Relaxed structures: MoN

In MoN, one N atom in 16 (site 2 of 2) was replaced by C, O or S. All runs used one cell of 32 atoms, in which the atoms and the lattice relaxed.

C substituting for N (site 2 of 2) in MoN (P63mc), 1 in 16, relaxed in PBEsol (VASP):
{"group": "P3m1", "cell": {"a": 5.687, "c": 11.261}, "sites": [["C", "1a", 0, 0, 0.115], ["Mo", "1b", "1/3", "2/3", 0.2435], ["Mo", "1b", "1/3", "2/3", 0.4932], ["Mo", "1b", "1/3", "2/3", 0.7432], ["Mo", "1b", "1/3", "2/3", 0.9938], ["Mo", "3d", 0.3144, 0.1572, 0.7462], ["Mo", "3d", 0.3163, 0.1582, 0.2456], ["Mo", "3d", 0.3445, 0.1723, 0.9969], ["Mo", "3d", 0.3525, 0.1762, 0.4961], ["N", "1a", 0, 0, 0.6119], ["N", "1c", "2/3", "1/3", 0.3653], ["N", "1c", "2/3", "1/3", 0.8599], ["N", "3d", 0.0003, 0.5001, 0.623], ["N", "3d", 0.1665, 0.3329, 0.8728], ["N", "3d", 0.1667, 0.3335, 0.3726], ["N", "3d", 0.5005, 0.0009, 0.1228]]}
